ZrTaWC3 (P-3m1)

ZrTaWC3 was derived from ZrTaWC3 (P3m1; itself made from TaC by substitution) by rearranging the Zr and Ta atoms into a pattern of space group P-3m1.

How was it computed?
Structure relaxed by PBEsol in the program GPAW. Relaxed separately: the machine-learned potential PET-MAD-S 1.6.

Computing times, on virtual CPUs of a shared server
Method | k-points | One run
PBEsol (GPAW) | 12×12×2 | 2.5 min on 6 CPUs
PET-MAD-S 1.6 | n/a | under 1 s on 1 CPU
One run is the wall time to compute the 12-atom cell from scratch, at fixed geometry with those k-points, plus any analysis of its bands, orbitals and charges, which differs between methods.

The density of states is a broadened average over interpolated bands, and can be 20% or more from the value at the Fermi level itself. The formation energy's elemental references include diamond-cubic C. The k-mesh alone can make changes of about 3% in the density of states, so its trend here is hardly resolved.

Where are the atoms?
The crystal is trigonal (P-3m1). Its primitive cell in POSCAR format:
ZrTaWC3
1.0
3.1629 0 0
-1.5814 2.7391 0
0 0 15.4885
C Zr Ta W
6 2 2 2
Direct
0.3333 0.6667 0.4186
0.3333 0.6667 0.903
0 0 0.2383
0 0 0.7392
0.6667 0.3333 0.0833
0.6667 0.3333 0.5824
0 0 0.994
0.6667 0.3333 0.3276
0 0 0.5
0.6667 0.3333 0.8217
0.3333 0.6667 0.1608
0.3333 0.6667 0.6608

What does the calculation predict?
Property | Method and value
Formation energy (eV/atom) | PBEsol gives −0.536, PET-MAD-S 1.6 gives −0.561
Volume per atom (Å³) | PBEsol gives 11.18, PET-MAD-S 1.6 gives 11.40
Bulk modulus (GPa) | PET-MAD-S 1.6 gives 263
Density of states within 0.4 eV of E_F (states/eV per atom) | PBEsol gives 0.32

It has no band gap in PBEsol, and the states at the Fermi level are mainly W d and Ta d.

What is known of its stability?
At 0 K, PET-MAD-S 1.6 finds it unstable, with imaginary vibration in a supercell of 48 atoms (down to 128i cm⁻¹).